Relaxed structures: In4P3As

A uniaxial stress strained In4P3As along [0001]. Positive strain is tensile. The atoms and the rest of the lattice relaxed, so that the only stress is the imposed one.

In4P3As (P3m1), relaxed in vdW-DF3-opt2 (Quantum ESPRESSO):
{"group": "P3m1", "cell": {"a": 4.213, "c": 13.866}, "sites": [["As", "1b", "1/3", "2/3", 0.6863], ["In", "1b", "1/3", "2/3", 0.002], ["In", "1b", "1/3", "2/3", 0.4948], ["In", "1c", "2/3", "1/3", 0.2484], ["In", "1c", "2/3", "1/3", 0.7558], ["P", "1b", "1/3", "2/3", 0.1876], ["P", "1c", "2/3", "1/3", 0.434], ["P", "1c", "2/3", "1/3", 0.9411]]}

In4P3As (P3m1), relaxed in PBEsol+D3 (SIESTA):
{"group": "P3m1", "cell": {"a": 4.179, "c": 13.732}, "sites": [["As", "1b", "1/3", "2/3", 0.6863], ["In", "1b", "1/3", "2/3", 0.0017], ["In", "1b", "1/3", "2/3", 0.495], ["In", "1c", "2/3", "1/3", 0.2485], ["In", "1c", "2/3", "1/3", 0.7555], ["P", "1b", "1/3", "2/3", 0.1876], ["P", "1c", "2/3", "1/3", 0.4344], ["P", "1c", "2/3", "1/3", 0.9409]]}

In4P3As (P3m1), +0.8% uniaxial strain along [0001], relaxed in HSE06 (our DFT code):
{"group": "P3m1", "cell": {"a": 4.195, "c": 13.9}, "sites": [["As", "1b", "1/3", "2/3", 0.6862], ["In", "1b", "1/3", "2/3", 0.0021], ["In", "1b", "1/3", "2/3", 0.4953], ["In", "1c", "2/3", "1/3", 0.2488], ["In", "1c", "2/3", "1/3", 0.7557], ["P", "1b", "1/3", "2/3", 0.1873], ["P", "1c", "2/3", "1/3", 0.434], ["P", "1c", "2/3", "1/3", 0.9406]]}

In4P3As (P3m1), +0.8% uniaxial strain along [0001], relaxed in PBEsol (our DFT code):
{"group": "P3m1", "cell": {"a": 4.177, "c": 13.851}, "sites": [["As", "1b", "1/3", "2/3", 0.686], ["In", "1b", "1/3", "2/3", 0.0022], ["In", "1b", "1/3", "2/3", 0.4952], ["In", "1c", "2/3", "1/3", 0.2488], ["In", "1c", "2/3", "1/3", 0.756], ["P", "1b", "1/3", "2/3", 0.1873], ["P", "1c", "2/3", "1/3", 0.4339], ["P", "1c", "2/3", "1/3", 0.9407]]}

In4P3As (P3m1), +0.8% uniaxial strain along [0001], relaxed in r2SCAN (our DFT code):
{"group": "P3m1", "cell": {"a": 4.196, "c": 13.921}, "sites": [["As", "1b", "1/3", "2/3", 0.6861], ["In", "1b", "1/3", "2/3", 0.0021], ["In", "1b", "1/3", "2/3", 0.4955], ["In", "1c", "2/3", "1/3", 0.2489], ["In", "1c", "2/3", "1/3", 0.7557], ["P", "1b", "1/3", "2/3", 0.1872], ["P", "1c", "2/3", "1/3", 0.434], ["P", "1c", "2/3", "1/3", 0.9405]]}

In4P3As (P3m1), +0.8% uniaxial strain along [0001], relaxed in vdW-DF3-opt2 (Quantum ESPRESSO):
{"group": "P3m1", "cell": {"a": 4.207, "c": 13.977}, "sites": [["As", "1b", "1/3", "2/3", 0.6859], ["In", "1b", "1/3", "2/3", 0.0024], ["In", "1b", "1/3", "2/3", 0.4951], ["In", "1c", "2/3", "1/3", 0.2488], ["In", "1c", "2/3", "1/3", 0.7564], ["P", "1b", "1/3", "2/3", 0.1872], ["P", "1c", "2/3", "1/3", 0.4336], ["P", "1c", "2/3", "1/3", 0.9408]]}

In4P3As (P3m1), +0.8% uniaxial strain along [0001], relaxed in PBEsol+D3 (SIESTA):
{"group": "P3m1", "cell": {"a": 4.172, "c": 13.842}, "sites": [["As", "1b", "1/3", "2/3", 0.6859], ["In", "1b", "1/3", "2/3", 0.0022], ["In", "1b", "1/3", "2/3", 0.4955], ["In", "1c", "2/3", "1/3", 0.2489], ["In", "1c", "2/3", "1/3", 0.7559], ["P", "1b", "1/3", "2/3", 0.1872], ["P", "1c", "2/3", "1/3", 0.434], ["P", "1c", "2/3", "1/3", 0.9405]]}

In4P3As (P3m1), +1.6% uniaxial strain along [0001], relaxed in HSE06 (our DFT code):
{"group": "P3m1", "cell": {"a": 4.188, "c": 14.01}, "sites": [["As", "1b", "1/3", "2/3", 0.6859], ["In", "1b", "1/3", "2/3", 0.0024], ["In", "1b", "1/3", "2/3", 0.4956], ["In", "1c", "2/3", "1/3", 0.2491], ["In", "1c", "2/3", "1/3", 0.7561], ["P", "1b", "1/3", "2/3", 0.1869], ["P", "1c", "2/3", "1/3", 0.4336], ["P", "1c", "2/3", "1/3", 0.9403]]}

In4P3As (P3m1), +1.6% uniaxial strain along [0001], relaxed in PBEsol (our DFT code):
{"group": "P3m1", "cell": {"a": 4.17, "c": 13.961}, "sites": [["As", "1b", "1/3", "2/3", 0.6857], ["In", "1b", "1/3", "2/3", 0.0026], ["In", "1b", "1/3", "2/3", 0.4956], ["In", "1c", "2/3", "1/3", 0.2491], ["In", "1c", "2/3", "1/3", 0.7563], ["P", "1b", "1/3", "2/3", 0.1869], ["P", "1c", "2/3", "1/3", 0.4335], ["P", "1c", "2/3", "1/3", 0.9403]]}

In4P3As (P3m1), +1.6% uniaxial strain along [0001], relaxed in r2SCAN (our DFT code):
{"group": "P3m1", "cell": {"a": 4.19, "c": 14.031}, "sites": [["As", "1b", "1/3", "2/3", 0.6858], ["In", "1b", "1/3", "2/3", 0.0025], ["In", "1b", "1/3", "2/3", 0.4958], ["In", "1c", "2/3", "1/3", 0.2492], ["In", "1c", "2/3", "1/3", 0.756], ["P", "1b", "1/3", "2/3", 0.1868], ["P", "1c", "2/3", "1/3", 0.4336], ["P", "1c", "2/3", "1/3", 0.9401]]}

In4P3As (P3m1), +1.6% uniaxial strain along [0001], relaxed in vdW-DF3-opt2 (Quantum ESPRESSO):
{"group": "P3m1", "cell": {"a": 4.2, "c": 14.088}, "sites": [["As", "1b", "1/3", "2/3", 0.6855], ["In", "1b", "1/3", "2/3", 0.0028], ["In", "1b", "1/3", "2/3", 0.4953], ["In", "1c", "2/3", "1/3", 0.2491], ["In", "1c", "2/3", "1/3", 0.7568], ["P", "1b", "1/3", "2/3", 0.1868], ["P", "1c", "2/3", "1/3", 0.4332], ["P", "1c", "2/3", "1/3", 0.9404]]}

In4P3As (P3m1), +1.6% uniaxial strain along [0001], relaxed in PBEsol+D3 (SIESTA):
{"group": "P3m1", "cell": {"a": 4.164, "c": 13.952}, "sites": [["As", "1b", "1/3", "2/3", 0.6856], ["In", "1b", "1/3", "2/3", 0.0025], ["In", "1b", "1/3", "2/3", 0.4959], ["In", "1c", "2/3", "1/3", 0.2493], ["In", "1c", "2/3", "1/3", 0.7563], ["P", "1b", "1/3", "2/3", 0.1868], ["P", "1c", "2/3", "1/3", 0.4335], ["P", "1c", "2/3", "1/3", 0.9401]]}

In4P3As (P3m1), +2.4% uniaxial strain along [0001], relaxed in HSE06 (our DFT code):
{"group": "P3m1", "cell": {"a": 4.181, "c": 14.121}, "sites": [["As", "1b", "1/3", "2/3", 0.6856], ["In", "1b", "1/3", "2/3", 0.0028], ["In", "1b", "1/3", "2/3", 0.496], ["In", "1c", "2/3", "1/3", 0.2494], ["In", "1c", "2/3", "1/3", 0.7564], ["P", "1b", "1/3", "2/3", 0.1866], ["P", "1c", "2/3", "1/3", 0.4333], ["P", "1c", "2/3", "1/3", 0.94]]}

In4P3As (P3m1), +2.4% uniaxial strain along [0001], relaxed in PBEsol (our DFT code):
{"group": "P3m1", "cell": {"a": 4.163, "c": 14.071}, "sites": [["As", "1b", "1/3", "2/3", 0.6854], ["In", "1b", "1/3", "2/3", 0.0029], ["In", "1b", "1/3", "2/3", 0.4959], ["In", "1c", "2/3", "1/3", 0.2495], ["In", "1c", "2/3", "1/3", 0.7567], ["P", "1b", "1/3", "2/3", 0.1865], ["P", "1c", "2/3", "1/3", 0.4331], ["P", "1c", "2/3", "1/3", 0.94]]}

In4P3As (P3m1), +2.4% uniaxial strain along [0001], relaxed in r2SCAN (our DFT code):
{"group": "P3m1", "cell": {"a": 4.183, "c": 14.142}, "sites": [["As", "1b", "1/3", "2/3", 0.6855], ["In", "1b", "1/3", "2/3", 0.0028], ["In", "1b", "1/3", "2/3", 0.4962], ["In", "1c", "2/3", "1/3", 0.2495], ["In", "1c", "2/3", "1/3", 0.7564], ["P", "1b", "1/3", "2/3", 0.1865], ["P", "1c", "2/3", "1/3", 0.4333], ["P", "1c", "2/3", "1/3", 0.9398]]}

In4P3As (P3m1), +2.4% uniaxial strain along [0001], relaxed in vdW-DF3-opt2 (Quantum ESPRESSO):
{"group": "P3m1", "cell": {"a": 4.194, "c": 14.199}, "sites": [["As", "1b", "1/3", "2/3", 0.6852], ["In", "1b", "1/3", "2/3", 0.0032], ["In", "1b", "1/3", "2/3", 0.4957], ["In", "1c", "2/3", "1/3", 0.2494], ["In", "1c", "2/3", "1/3", 0.7572], ["P", "1b", "1/3", "2/3", 0.1864], ["P", "1c", "2/3", "1/3", 0.4328], ["P", "1c", "2/3", "1/3", 0.9401]]}

In4P3As (P3m1), +2.4% uniaxial strain along [0001], relaxed in PBEsol+D3 (SIESTA):
{"group": "P3m1", "cell": {"a": 4.157, "c": 14.062}, "sites": [["As", "1b", "1/3", "2/3", 0.6852], ["In", "1b", "1/3", "2/3", 0.0029], ["In", "1b", "1/3", "2/3", 0.4963], ["In", "1c", "2/3", "1/3", 0.2496], ["In", "1c", "2/3", "1/3", 0.7567], ["P", "1b", "1/3", "2/3", 0.1864], ["P", "1c", "2/3", "1/3", 0.4332], ["P", "1c", "2/3", "1/3", 0.9398]]}

In4P3As (P3m1), +2.4% uniaxial strain along [0001], other dimensions held, relaxed in HSE06 (our DFT code):
{"group": "P3m1", "cell": {"a": 4.202, "c": 14.121}, "sites": [["As", "1b", "1/3", "2/3", 0.6859], ["In", "1b", "1/3", "2/3", 0.0026], ["In", "1b", "1/3", "2/3", 0.4957], ["In", "1c", "2/3", "1/3", 0.2492], ["In", "1c", "2/3", "1/3", 0.7562], ["P", "1b", "1/3", "2/3", 0.1868], ["P", "1c", "2/3", "1/3", 0.4335], ["P", "1c", "2/3", "1/3", 0.9401]]}

In4P3As (P3m1), +2.4% uniaxial strain along [0001], other dimensions held, relaxed in PBEsol (our DFT code):
{"group": "P3m1", "cell": {"a": 4.184, "c": 14.071}, "sites": [["As", "1b", "1/3", "2/3", 0.6857], ["In", "1b", "1/3", "2/3", 0.0027], ["In", "1b", "1/3", "2/3", 0.4957], ["In", "1c", "2/3", "1/3", 0.2492], ["In", "1c", "2/3", "1/3", 0.7564], ["P", "1b", "1/3", "2/3", 0.1867], ["P", "1c", "2/3", "1/3", 0.4334], ["P", "1c", "2/3", "1/3", 0.9402]]}

In4P3As (P3m1), +2.4% uniaxial strain along [0001], other dimensions held, relaxed in r2SCAN (our DFT code):
{"group": "P3m1", "cell": {"a": 4.204, "c": 14.142}, "sites": [["As", "1b", "1/3", "2/3", 0.6858], ["In", "1b", "1/3", "2/3", 0.0026], ["In", "1b", "1/3", "2/3", 0.496], ["In", "1c", "2/3", "1/3", 0.2493], ["In", "1c", "2/3", "1/3", 0.7561], ["P", "1b", "1/3", "2/3", 0.1867], ["P", "1c", "2/3", "1/3", 0.4335], ["P", "1c", "2/3", "1/3", 0.94]]}

In4P3As (P3m1), +2.4% uniaxial strain along [0001], other dimensions held, relaxed in vdW-DF3-opt2 (Quantum ESPRESSO):
{"group": "P3m1", "cell": {"a": 4.213, "c": 14.199}, "sites": [["As", "1b", "1/3", "2/3", 0.6855], ["In", "1b", "1/3", "2/3", 0.003], ["In", "1b", "1/3", "2/3", 0.4955], ["In", "1c", "2/3", "1/3", 0.2492], ["In", "1c", "2/3", "1/3", 0.7569], ["P", "1b", "1/3", "2/3", 0.1866], ["P", "1c", "2/3", "1/3", 0.433], ["P", "1c", "2/3", "1/3", 0.9403]]}

In4P3As (P3m1), +2.4% uniaxial strain along [0001], other dimensions held, relaxed in PBEsol+D3 (SIESTA):
{"group": "P3m1", "cell": {"a": 4.18, "c": 14.062}, "sites": [["As", "1b", "1/3", "2/3", 0.6855], ["In", "1b", "1/3", "2/3", 0.0027], ["In", "1b", "1/3", "2/3", 0.496], ["In", "1c", "2/3", "1/3", 0.2494], ["In", "1c", "2/3", "1/3", 0.7564], ["P", "1b", "1/3", "2/3", 0.1866], ["P", "1c", "2/3", "1/3", 0.4334], ["P", "1c", "2/3", "1/3", 0.94]]}
